Crystal record: RbTaSe2 (P-6m2)

This crystal was modelled from NaTaSe2 (P-6m2) by replacing Na by Rb.

Method
The geometry is from r2SCAN (VASP, 520 eV cutoff) under symmetry constraints. Single-point runs followed with the hybrid HSE06 (VASP).

Computing times, on virtual CPUs of a shared Intel Xeon server
Method | k-points | One run
r2SCAN (VASP) | 9×9×4 | 60 s on 1 CPU
SCAN (VASP) | 9×9×4 | 1.9 min on 1 CPU
SCAN+rVV10 (VASP) | 9×9×4 | 90 s on 1 CPU
r2SCANh (VASP) | 5×5×2 | 4.9 min on 1 CPU
HSE06 (VASP) | 5×5×2 | 10 min on 1 CPU
RPA@r2SCAN (VASP) | n/a | 43 min on 16 CPUs
One run is the wall time to compute the 4-atom cell from scratch, at fixed geometry with those k-points, plus any analysis of its bands, orbitals and charges, which differs between methods. Semilocal runs correct the energies, forces and stresses of HSE06 (VASP) for a coarse k-mesh, and a single run's time leaves them out. The RPA's time for a cell covers about twenty starts of its program, on the primitive cell and several k-meshes, which count as one run.

A mobility here is the drift mobility that phonons alone allow, with no impurities, defects or alloy disorder; a Hall mobility can be 0.6 to 2 times that. It is from the Boltzmann equation at the r2SCAN geometry, with bands fitted to a separate HSE06 run and spin–orbit coupling added. The phonons and couplings are PBEsol's, as the program for them takes no meta-GGA. The phonons are adjusted to match the speeds of sound and zone-centre vibrations of r2SCAN (VASP), and PBEsol's permittivity is lowered by a rule tuned to measured ones. In tests with r2SCAN the mobility was 0.7 to 1.2 times the highest measured one for the purest crystals (Si, Ge, GaAs and InP). Across 33 crystals this ratio was typically 1.3, as it was with PBEsol, and between 0.8 and 5 in four cases out of five. A change of under about 10% can be numerical. For electrons and holes, two kinds of valley lie so close in energy that HSE06's usual error could change the mobility greatly. The HSE06 k-mesh is coarse, which can put its gap about 0.05 eV off.

Structure
The crystal is hexagonal (P-6m2). Its primitive cell in extended XYZ format, in Å:
4
Lattice="3.6231 0 0 -1.8116 3.1377 0 0 0 8.3648" pbc="T T T"
Rb 0 0 0
Se 1.812 1.046 2.575
Se 1.812 1.046 5.79
Ta 0 2.092 4.182

Properties
Band gap (eV): r2SCAN gives 0.72, HSE06 gives 0.96
Formation energy (eV/atom): r2SCAN gives −1.023
Volume per atom (Å³): r2SCAN gives 23.77
Electron mobility at 300 K (mean over directions), in cm²/(V s): r2SCAN gives 86.2

In r2SCAN the gap is indirect; the valence edge is mainly Ta d. All-electron WC in the program FLEUR disagrees on the band gap, giving 0.46 eV.

Stability
At 0 K, r2SCAN finds no imaginary vibration at the zone centre. The RPA's numerical error is about 5 meV per atom in a crystal with a clear gap and 15 in one without, or at times three times that, so it doesn't resolve smaller differences. In RPA@r2SCAN (VASP), at the r2SCAN geometry, this crystal's formation energy from the elements is −1.050 eV/atom.